Relaxed structures: TaWSi2C4

In TaWSi2C4, one C atom in 16 (next to 3 Si and 1 Ta) was replaced by B, N or P. All runs used one cell of 32 atoms, in which the atoms and the lattice relaxed.

B substituting for C (next to 3 Si and 1 Ta) in TaWSi2C4 (P3m1), 1 in 16, relaxed in r2SCAN (VASP):
{"group": "P3m1", "cell": {"a": 6.382, "c": 10.94}, "sites": [["B", "1a", 0, 0, 0.7398], ["C", "1b", "1/3", "2/3", 0.2727], ["C", "1c", "2/3", "1/3", 0.0067], ["C", "1c", "2/3", "1/3", 0.4998], ["C", "3d", 0.0011, 0.5005, 0.7266], ["C", "3d", 0.1671, 0.3341, 0.4993], ["C", "3d", 0.1714, 0.3429, 0.0101], ["C", "3d", 0.3345, 0.1672, 0.2726], ["Si", "1b", "1/3", "2/3", 0.4466], ["Si", "1c", "2/3", "1/3", 0.6762], ["Si", "3d", 0.1679, 0.3358, 0.6779], ["Si", "3d", 0.3328, 0.1664, 0.4469], ["Ta", "1a", 0, 0, 0.9391], ["Ta", "3d", 0.0006, 0.5003, 0.9216], ["W", "1c", "2/3", "1/3", 0.189], ["W", "3d", 0.1668, 0.3337, 0.1909]]}

B substituting for C (next to 3 Si and 1 Ta) in TaWSi2C4 (P3m1), 1 in 16, relaxed in PBE (Quantum ESPRESSO):
{"group": "P3m1", "cell": {"a": 6.398, "c": 10.993}, "sites": [["B", "1a", 0, 0, 0.7404], ["C", "1b", "1/3", "2/3", 0.2725], ["C", "1c", "2/3", "1/3", 0.007], ["C", "1c", "2/3", "1/3", 0.4999], ["C", "3d", 0.0011, 0.5005, 0.7267], ["C", "3d", 0.167, 0.334, 0.4994], ["C", "3d", 0.1719, 0.3438, 0.01], ["C", "3d", 0.3346, 0.1673, 0.2726], ["Si", "1b", "1/3", "2/3", 0.4467], ["Si", "1c", "2/3", "1/3", 0.6765], ["Si", "3d", 0.1679, 0.3357, 0.6781], ["Si", "3d", 0.3328, 0.1664, 0.4471], ["Ta", "1a", 0, 0, 0.9397], ["Ta", "3d", 0.0002, 0.5001, 0.9209], ["W", "1c", "2/3", "1/3", 0.1888], ["W", "3d", 0.1668, 0.3335, 0.1907]]}

N substituting for C (next to 3 Si and 1 Ta) in TaWSi2C4 (P3m1), 1 in 16, relaxed in r2SCAN (VASP):
{"group": "P3m1", "cell": {"a": 6.294, "c": 11.054}, "sites": [["C", "1b", "1/3", "2/3", 0.2768], ["C", "1c", "2/3", "1/3", 0.0087], ["C", "1c", "2/3", "1/3", 0.5014], ["C", "3d", 0.1644, 0.3287, 0.0106], ["C", "3d", 0.1658, 0.3315, 0.5024], ["C", "3d", 0.3347, 0.1674, 0.2759], ["C", "3d", 0.5006, 0.0012, 0.7279], ["N", "1a", 0, 0, 0.7218], ["Si", "1b", "1/3", "2/3", 0.4479], ["Si", "1c", "2/3", "1/3", 0.6751], ["Si", "3d", 0.1686, 0.3372, 0.6746], ["Si", "3d", 0.3341, 0.1671, 0.4466], ["Ta", "1a", 0, 0, 0.9233], ["Ta", "3d", 0.0018, 0.5009, 0.9268], ["W", "1c", "2/3", "1/3", 0.1886], ["W", "3d", 0.1662, 0.3324, 0.19]]}

N substituting for C (next to 3 Si and 1 Ta) in TaWSi2C4 (P3m1), 1 in 16, relaxed in PBE (Quantum ESPRESSO):
{"group": "P3m1", "cell": {"a": 6.309, "c": 11.112}, "sites": [["C", "1b", "1/3", "2/3", 0.2768], ["C", "1c", "2/3", "1/3", 0.009], ["C", "1c", "2/3", "1/3", 0.5013], ["C", "3d", 0.1642, 0.3284, 0.0108], ["C", "3d", 0.1657, 0.3315, 0.5024], ["C", "3d", 0.3343, 0.1672, 0.2757], ["C", "3d", 0.5006, 0.0013, 0.7283], ["N", "1a", 0, 0, 0.7223], ["Si", "1b", "1/3", "2/3", 0.4483], ["Si", "1c", "2/3", "1/3", 0.6753], ["Si", "3d", 0.1688, 0.3375, 0.6748], ["Si", "3d", 0.3341, 0.167, 0.4468], ["Ta", "1a", 0, 0, 0.9221], ["Ta", "3d", 0.0018, 0.5009, 0.926], ["W", "1c", "2/3", "1/3", 0.1886], ["W", "3d", 0.1665, 0.333, 0.19]]}

P substituting for C (next to 3 Si and 1 Ta) in TaWSi2C4 (P3m1), 1 in 16, relaxed in r2SCAN (VASP):
{"group": "P3m1", "cell": {"a": 6.372, "c": 11.168}, "sites": [["C", "1b", "1/3", "2/3", 0.2669], ["C", "1c", "2/3", "1/3", 0.0124], ["C", "1c", "2/3", "1/3", 0.5021], ["C", "3d", 0.1679, 0.3357, 0.4978], ["C", "3d", 0.1833, 0.3666, 0.007], ["C", "3d", 0.3393, 0.1697, 0.2789], ["C", "3d", 0.5, 0.0001, 0.725], ["P", "1a", 0, 0, 0.7522], ["Si", "1b", "1/3", "2/3", 0.4352], ["Si", "1c", "2/3", "1/3", 0.6733], ["Si", "3d", 0.1805, 0.3609, 0.6677], ["Si", "3d", 0.3352, 0.1676, 0.4475], ["Ta", "1a", 0, 0, 0.9808], ["Ta", "3d", 0.5033, 0.0066, 0.9204], ["W", "1c", "2/3", "1/3", 0.1939], ["W", "3d", 0.1586, 0.3172, 0.1861]]}

P substituting for C (next to 3 Si and 1 Ta) in TaWSi2C4 (P3m1), 1 in 16, relaxed in PBE (Quantum ESPRESSO):
{"group": "P3m1", "cell": {"a": 6.384, "c": 11.228}, "sites": [["C", "1b", "1/3", "2/3", 0.2672], ["C", "1c", "2/3", "1/3", 0.0127], ["C", "1c", "2/3", "1/3", 0.5019], ["C", "3d", 0.1678, 0.3357, 0.4978], ["C", "3d", 0.1838, 0.3676, 0.0071], ["C", "3d", 0.3387, 0.1694, 0.2786], ["C", "3d", 0.5002, 0.0004, 0.7253], ["P", "1a", 0, 0, 0.7535], ["Si", "1b", "1/3", "2/3", 0.4359], ["Si", "1c", "2/3", "1/3", 0.6735], ["Si", "3d", 0.1805, 0.361, 0.6677], ["Si", "3d", 0.3351, 0.1676, 0.4474], ["Ta", "1a", 0, 0, 0.9811], ["Ta", "3d", 0.5035, 0.0071, 0.9197], ["W", "1c", "2/3", "1/3", 0.1932], ["W", "3d", 0.1593, 0.3187, 0.1862]]}
